Relaxed structures: NaNbS2

Biaxial strain was applied to NaNbS2 in the (0001) plane. Positive strain is tensile. The atoms and the rest of the lattice relaxed, so that the only stress is the imposed one.

NaNbS2 (P63/mmc), -0.75% biaxial strain in the (0001) plane, relaxed in PBE (GPAW):
{"group": "P6_3/mmc", "cell": {"a": 3.397, "c": 14.23}, "sites": [["Na", "2a", 0, 0, 0], ["Nb", "2d", "1/3", "2/3", 0.75], ["S", "4f", "1/3", "2/3", 0.1405]]}

NaNbS2 (P63/mmc), -1.5% biaxial strain in the (0001) plane, relaxed in PBE (GPAW):
{"group": "P6_3/mmc", "cell": {"a": 3.371, "c": 14.294}, "sites": [["Na", "2a", 0, 0, 0], ["Nb", "2d", "1/3", "2/3", 0.75], ["S", "4f", "1/3", "2/3", 0.1405]]}

NaNbS2 (P63/mmc), -2.25% biaxial strain in the (0001) plane, relaxed in PBE (GPAW):
{"group": "P6_3/mmc", "cell": {"a": 3.346, "c": 14.362}, "sites": [["Na", "2a", 0, 0, 0], ["Nb", "2d", "1/3", "2/3", 0.75], ["S", "4f", "1/3", "2/3", 0.1404]]}

NaNbS2 (P63/mmc), -2.25% biaxial strain in the (0001) plane, other dimensions held, relaxed in PBE (GPAW):
{"group": "P6_3/mmc", "cell": {"a": 3.346, "c": 14.166}, "sites": [["Na", "2a", 0, 0, 0], ["Nb", "2d", "1/3", "2/3", 0.75], ["S", "4f", "1/3", "2/3", 0.1394]]}
